NaAsTe2 (P4/mbm)

NaAsTe2 was derived from KAsTe2 (P4/mbm; itself made from KAuSe2 by substitution) by replacing K by Na.

Structure relaxed by r2SCAN in the program VASP. Relaxed separately: PBEsol (VASP) and the machine-learned potential PET-MAD-S 1.6.

Computing times, on virtual CPUs of a shared AMD EPYC server
Method | k-points | One run
r2SCAN (VASP) | 5×5×10 | 4.2 min on 1 CPU
PBEsol (VASP) | 5×5×10 | 1.8 min on 1 CPU
PET-MAD-S 1.6 | n/a | under 1 s on 1 CPU
One run is the wall time to compute the 8-atom cell from scratch, at fixed geometry with those k-points, plus any analysis of its bands, orbitals and charges, which differs between methods.

A machine-learned potential finds that this structure, once disturbed, distorts and gains at least 174 meV per atom. The density of states is a broadened average over interpolated bands, and can be 20% or more from the value at the Fermi level itself.

Tetragonal, P4/mbm (No. 127), with a = 7.922 Å, c = 3.686 Å
Na 2a (0, 0, 0)
As 2d (0, 1/2, 0)
Te 4h (0.317, 0.183, 1/2)

Formation energy (eV/atom): r2SCAN gives −0.174, PBEsol gives −0.127, PET-MAD-S 1.6 gives −0.193
Volume per atom (Å³): r2SCAN gives 28.91, PBEsol gives 26.17, PET-MAD-S 1.6 gives 29.42
Density of states at E_F (states/eV per atom): r2SCAN gives 0.70, PBEsol gives 0.79

It has no band gap in r2SCAN, and the states at the Fermi level are mainly Te p and As p.

At 0 K, PET-MAD-S 1.6 finds it unstable, with imaginary vibration at the zone centre (down to 138i cm⁻¹).